Computed properties of Zr2AgIn (P4mm)

This crystal was derived from Ti2AgIn (P4mm; itself made from ZrAg by substitution) by replacing Ti by Zr.

We optimised the atoms and lattice with plane-wave LDA in GPAW, keeping the symmetry. We then ran r2SCAN+SOC (our DFT code) on the result. For comparison we relaxed it with the machine-learned potential PET-OMat-S.

Computing times, on virtual CPUs of a shared Intel Xeon (Granite Rapids) server
Method | k-points | One run
LDA (GPAW) | 11×11×6 | 1.8 min on 2 CPUs
r2SCAN+SOC (our DFT code) | 11×11×6 | not given
PET-OMat-S | n/a | under 1 s on 1 CPU
One run is the wall time to compute the 4-atom cell from scratch, at fixed geometry with those k-points, plus any analysis of its bands, orbitals and charges, which differs between methods.

A machine-learned potential finds that this structure, once disturbed, distorts and gains at least 47 meV per atom. The density of states is a broadened average over interpolated bands, and can be 20% or more from the value at the Fermi level itself.

data_Zr2AgIn
_symmetry_space_group_name_H-M 'P4mm'
_symmetry_Int_Tables_number 99
_cell_length_a 3.501
_cell_length_b 3.501
_cell_length_c 6.545
_cell_angle_alpha 90
_cell_angle_beta 90
_cell_angle_gamma 90
loop_
_atom_site_label
_atom_site_fract_x
_atom_site_fract_y
_atom_site_fract_z
Zr1 0.5 0.5 0.8624
Zr2 0 0 0.1276
Ag1 0 0 0.6223
In1 0.5 0.5 0.3876

Property | Method and value
Formation energy (eV/atom) | LDA gives −0.119, PET-OMat-S gives −0.092
Volume per atom (Å³) | LDA gives 20.06, PET-OMat-S gives 21.84
Bulk modulus (GPa) | PET-OMat-S gives 84
Density of states at E_F (states/eV per atom) | LDA gives 0.84, r2SCAN+SOC gives 0.76
Highest phonon at Γ (cm⁻¹) | PET-OMat-S gives 185

It has no band gap in LDA, and the states at the Fermi level are mainly Zr d. PBEsol in our DFT code has no result, as it relaxes the crystal to another structure. Local-orbital PBEsol in the program SIESTA has no result, as it relaxes the parent to another structure.

At 0 K, LDA in our DFT code finds no imaginary vibration at the zone centre, though PET-OMat-S finds a vibration that is very soft or unstable.